Relaxed structures: V2MoCr

In V2MoCr, every V atom was replaced by Ti, Ta or W. Each began in the structure of V2MoCr, and the atoms and the lattice relaxed within its symmetry.

V2MoCr (Fm-3m), relaxed in AM05 (SIESTA):
{"group": "Fm-3m", "cell": {"a": 5.929}, "sites": [["Cr", "4b", 0, 0, 0.5], ["Mo", "4a", 0, 0, 0], ["V", "8c", 0.25, 0.25, 0.25]]}

Ti2MoCr (Fm-3m), spin-polarized, not the ground state, relaxed in PBEsol (VASP):
{"group": "Fm-3m", "cell": {"a": 6.162}, "sites": [["Cr", "4b", 0, 0, 0.5], ["Mo", "4a", 0, 0, 0], ["Ti", "8c", 0.25, 0.25, 0.25]]}

Ta2MoCr (Fm-3m), relaxed in PBEsol (VASP):
{"group": "Fm-3m", "cell": {"a": 6.271}, "sites": [["Cr", "4b", 0, 0, 0.5], ["Mo", "4a", 0, 0, 0], ["Ta", "8c", 0.25, 0.25, 0.25]]}

W2MoCr (Fm-3m), relaxed in PBEsol (VASP):
{"group": "Fm-3m", "cell": {"a": 6.149}, "sites": [["Cr", "4b", 0, 0, 0.5], ["Mo", "4a", 0, 0, 0], ["W", "8c", 0.25, 0.25, 0.25]]}

W2MoCr (Fm-3m), relaxed in AM05 (SIESTA):
{"group": "Fm-3m", "cell": {"a": 6.147}, "sites": [["Cr", "4b", 0, 0, 0.5], ["Mo", "4a", 0, 0, 0], ["W", "8c", 0.25, 0.25, 0.25]]}

W2MoCr (Fm-3m), held on the lattice of V2MoCr, spin-polarized, relaxed in r2SCAN (VASP):
{"group": "Fm-3m", "cell": {"a": 5.966}, "sites": [["Cr", "4b", 0, 0, 0.5], ["Mo", "4a", 0, 0, 0], ["W", "8c", 0.25, 0.25, 0.25]]}

W2MoCr (Fm-3m), held on the lattice of V2MoCr, spin-polarized, relaxed in PBEsol (VASP):
{"group": "Fm-3m", "cell": {"a": 5.925}, "sites": [["Cr", "4b", 0, 0, 0.5], ["Mo", "4a", 0, 0, 0], ["W", "8c", 0.25, 0.25, 0.25]]}
